Relaxed structures: Ge2SbAsTe5

A uniaxial stress strained Ge2SbAsTe5 along [1-100]. Positive strain is tensile. Indices refer to the conventional cell of the ordered crystal (P3m1). The atoms and the rest of the lattice relaxed, so that the only stress is the imposed one.

Ge2SbAsTe5 (P3m1), -0.8% uniaxial strain along [1-100], relaxed in rev-vdW-DF2 (VASP):
{"group": "Cm", "cell": {"a": 7.237, "b": 4.222, "c": 16.916, "beta": 90.28}, "sites": [["As", "2a", 0.0044, 0, 0.1826], ["Ge", "2a", 0.1695, 0.5, 0.5984], ["Ge", "2a", 0.337, 0, 0.3915], ["Sb", "2a", 0.0013, 0, 0.8216], ["Te", "2a", 0.164, 0.5, 0.2912], ["Te", "2a", 0.1648, 0.5, 0.9262], ["Te", "2a", 0.3307, 0, 0.7003], ["Te", "2a", 0.3317, 0, 0.0922], ["Te", "2a", 0.4966, 0.5, 0.4962]]}

Ge2SbAsTe5 (P3m1), -1.6% uniaxial strain along [1-100], relaxed in rev-vdW-DF2 (VASP):
{"group": "Cm", "cell": {"a": 7.179, "b": 4.228, "c": 16.983, "beta": 90.54}, "sites": [["As", "2a", 0.0088, 0, 0.1826], ["Ge", "2a", 0.1711, 0.5, 0.5985], ["Ge", "2a", 0.341, 0, 0.3915], ["Sb", "2a", 0.0002, 0, 0.8215], ["Te", "2a", 0.1617, 0.5, 0.9262], ["Te", "2a", 0.1634, 0.5, 0.2911], ["Te", "2a", 0.3278, 0, 0.7004], ["Te", "2a", 0.3317, 0, 0.092], ["Te", "2a", 0.4944, 0.5, 0.4962]]}

Ge2SbAsTe5 (P3m1), -2.4% uniaxial strain along [1-100], relaxed in rev-vdW-DF2 (VASP):
{"group": "Cm", "cell": {"a": 7.121, "b": 4.234, "c": 17.047, "beta": 90.83}, "sites": [["As", "2a", 0.0033, 0, 0.183], ["Ge", "2a", 0.1688, 0.5, 0.5983], ["Ge", "2a", 0.3362, 0, 0.3916], ["Sb", "2a", 0.0006, 0, 0.8212], ["Te", "2a", 0.1647, 0.5, 0.2914], ["Te", "2a", 0.1655, 0.5, 0.9257], ["Te", "2a", 0.3315, 0, 0.0926], ["Te", "2a", 0.3317, 0, 0.7001], ["Te", "2a", 0.4977, 0.5, 0.4962]]}

Ge2SbAsTe5 (P3m1), -2.4% uniaxial strain along [1-100], other dimensions held, relaxed in rev-vdW-DF2 (VASP):
{"group": "Cm", "cell": {"a": 7.12, "b": 4.212, "c": 16.883, "beta": 90.0}, "sites": [["As", "2a", 0.0065, 0, 0.1818], ["Ge", "2a", 0.1668, 0.5, 0.5986], ["Ge", "2a", 0.3363, 0, 0.3911], ["Sb", "2a", 0.4963, 0.5, 0.8224], ["Te", "2a", 0.1601, 0.5, 0.928], ["Te", "2a", 0.1676, 0.5, 0.2906], ["Te", "2a", 0.33, 0, 0.7008], ["Te", "2a", 0.3378, 0, 0.0906], ["Te", "2a", 0.4985, 0.5, 0.4961]]}
